Orthorhombic Mn7S3Te4 from first principles

Mn7S3Te4 was derived from Zn7S3Te4 (Imm2; itself made from ZnTe by substitution) by replacing Zn by Mn.

How was it computed?
The geometry is from r2SCAN (500 eV cutoff) under symmetry constraints. Single-point runs followed with the hybrid HSE06.

Computing times, on virtual CPUs of a shared AMD EPYC server
Method | k-points | One run
r2SCAN | 7×7×7 | 4 min on 8 CPUs
r2SCAN+rVV10 | 7×7×7 | 4.6 min on 6 CPUs
HISS | 4×4×4 | 1.7 min on 12 CPUs
HSE06 | 4×4×4 | 2.1 min on 12 CPUs
PBEsol+DMFT (w2dynamics) | 8×8×8 | not given
One run is the wall time to compute the 14-atom cell from scratch, at fixed geometry with those k-points, plus any analysis of its bands, orbitals and charges, which differs between methods. DMFT's k-points and times are for primitive cells, which can have fewer atoms, and one run covers its bands and all the iterations of its loop.

Spin-orbit coupling is left out of the properties listed below, though the crystal holds Te. The formation energy's elemental references include antiferromagnetic fcc Mn and the S8 molecule. Bulk Mn7S3Te4 was computed with parallel spins. At its relaxed geometry under PBEsol, the lower of two antiparallel starts ends about 270 meV per magnetic atom lower, so the moment, gap and stability given are not the ground state's.

What does the calculation predict?
Property | Method and value
Band gap (eV) | r2SCAN gives 0.26, HSE06 gives 1.11
Formation energy (eV/atom) | r2SCAN gives −0.734
Spin moment per atom (μB) | r2SCAN gives 2.50, HSE06 gives 2.50
Volume per atom (Å³) | r2SCAN gives 27.65

The r2SCAN gap is so narrow that the bands may be crossed or inverted. PBEsol in a DFT program disagrees on the formation energy, giving −0.039 eV/atom. The machine-learned potential MACE-MPA-0 disagrees on the formation energy, giving −0.282 eV/atom. Dynamical mean-field theory (PBEsol+DMFT in w2dynamics; U = 6 eV and J = 0.76 eV on Mn d; a static U of 3 eV on S p and 2 eV on Te p) describes the paramagnet at 600 K. Such results depend on U and J, and a gap is typically 0.6 eV off. The paramagnet is an insulator, whose states are 29% Mn d just below the gap and 91% just above. It has a gap of about 0.6 eV and unscreened d moments of up to 4.6 μB.

What is known of its stability?
At 0 K, r2SCAN finds no imaginary vibration at the zone centre.

Where are the atoms?
The crystal is orthorhombic (Imm2). Its primitive cell in POSCAR format:
Mn7S3Te4
1.0
0 4.2732 0
5.9222 0 0
2.9611 -2.1366 -15.2984
S Mn Te
3 7 4
Direct
0.4392 0.3079 0.8783
0 0.7437 0
0.5608 0.1862 0.1217
0.2118 0.3188 0.4235
0.7882 0.7424 0.5765
0.3711 0.1617 0.7421
0.9398 0.5268 0.8796
0.5 0.9685 0
0.0602 0.4064 0.1204
0.6289 0.9038 0.2579
0.7091 0.0373 0.4181
0.2909 0.4554 0.5819
0.8677 0.8779 0.7354
0.1323 0.6133 0.2646